Relaxed structures: Ga2Al3N5

In Ga2Al3N5, every Al atom was replaced by Sc, Y or In. Each began in the structure of Ga2Al3N5, and the atoms and the lattice relaxed within its symmetry.

Ga2Al3N5 (C2/m), relaxed in PBEsol (Quantum ESPRESSO):
{"group": "C2/m", "cell": {"a": 9.222, "b": 4.118, "c": 6.519, "beta": 134.96}, "sites": [["Al", "2a", 0, 0, 0], ["Al", "4i", 0.2023, 0, 0.6031], ["Ga", "4i", 0.0995, 0.5, 0.7977], ["N", "2b", 0, 0.5, 0], ["N", "4i", 0.0946, 0, 0.7909], ["N", "4i", 0.2091, 0.5, 0.607]]}

Ga2Sc3N5 (C2/m), relaxed in HSE06 (VASP):
{"group": "C2/m", "cell": {"a": 9.71, "b": 4.451, "c": 6.819, "beta": 133.67}, "sites": [["Ga", "4i", 0.1987, 0, 0.5967], ["N", "2b", 0, 0.5, 0], ["N", "4i", 0.1007, 0, 0.7921], ["N", "4i", 0.2034, 0.5, 0.5931], ["Sc", "2a", 0, 0, 0], ["Sc", "4i", 0.0975, 0.5, 0.7955]]}

Ga2Y3N5 (C2/m), unstable to distortion according to a learned potential, relaxed in HSE06 (VASP):
{"group": "C2/m", "cell": {"a": 10.174, "b": 4.778, "c": 6.891, "beta": 128.97}, "sites": [["Ga", "4i", 0.235, 0, 0.6444], ["N", "2b", 0, 0.5, 0], ["N", "4i", 0.1306, 0, 0.8109], ["N", "4i", 0.2183, 0.5, 0.5893], ["Y", "2a", 0, 0, 0], ["Y", "4i", 0.1043, 0.5, 0.7875]]}

Ga2Y3N5 (C2/m), unstable to distortion according to a learned potential, relaxed in r2SCAN (VASP):
{"group": "C2/m", "cell": {"a": 10.215, "b": 4.794, "c": 6.915, "beta": 128.99}, "sites": [["Ga", "4i", 0.2357, 0, 0.6455], ["N", "2b", 0, 0.5, 0], ["N", "4i", 0.1309, 0, 0.8114], ["N", "4i", 0.2183, 0.5, 0.589], ["Y", "2a", 0, 0, 0], ["Y", "4i", 0.1041, 0.5, 0.7869]]}

Ga2In3N5 (C2/m), unstable to distortion according to a learned potential, relaxed in HSE06 (VASP):
{"group": "C2/m", "cell": {"a": 9.927, "b": 4.523, "c": 7.035, "beta": 134.23}, "sites": [["Ga", "4i", 0.1974, 0, 0.5933], ["In", "2a", 0, 0, 0], ["In", "4i", 0.0981, 0.5, 0.7954], ["N", "2b", 0, 0.5, 0], ["N", "4i", 0.0989, 0, 0.7753], ["N", "4i", 0.2089, 0.5, 0.5932]]}

Ga2In3N5 (C2/m), unstable to distortion according to a learned potential, relaxed in r2SCAN (VASP):
{"group": "C2/m", "cell": {"a": 9.965, "b": 4.54, "c": 7.065, "beta": 134.27}, "sites": [["Ga", "4i", 0.1973, 0, 0.5931], ["In", "2a", 0, 0, 0], ["In", "4i", 0.0981, 0.5, 0.7954], ["N", "2b", 0, 0.5, 0], ["N", "4i", 0.0985, 0, 0.7747], ["N", "4i", 0.2089, 0.5, 0.5931]]}

Ga2Sc3N5 (C2/m), held on the lattice of Ga2Al3N5, relaxed in HSE06 (VASP):
{"group": "C2/m", "cell": {"a": 9.192, "b": 4.104, "c": 6.497, "beta": 134.97}, "sites": [["Ga", "4i", 0.1005, 0.5, 0.3995], ["N", "2b", 0, 0.5, 0], ["N", "4i", 0.1087, 0, 0.406], ["N", "4i", 0.1925, 0.5, 0.7902], ["Sc", "2a", 0, 0, 0], ["Sc", "4i", 0.1965, 0, 0.7962]]}

Ga2Sc3N5 (C2/m), held on the lattice of Ga2Al3N5, relaxed in PBEsol (Quantum ESPRESSO):
{"group": "C2/m", "cell": {"a": 9.222, "b": 4.118, "c": 6.519, "beta": 134.96}, "sites": [["Ga", "4i", 0.1001, 0.5, 0.8012], ["N", "2b", 0, 0.5, 0], ["N", "4i", 0.1079, 0, 0.8101], ["N", "4i", 0.1944, 0.5, 0.5963], ["Sc", "2a", 0, 0, 0], ["Sc", "4i", 0.1966, 0, 0.5969]]}

Ga2Sc3N5 (C2/m), held on the lattice of Ga2Al3N5, relaxed in r2SCAN (VASP):
{"group": "C2/m", "cell": {"a": 9.207, "b": 4.111, "c": 6.507, "beta": 134.97}, "sites": [["Ga", "4i", 0.1003, 0.5, 0.3991], ["N", "2b", 0, 0.5, 0], ["N", "4i", 0.1092, 0, 0.4064], ["N", "4i", 0.1921, 0.5, 0.7896], ["Sc", "2a", 0, 0, 0], ["Sc", "4i", 0.1963, 0, 0.7962]]}
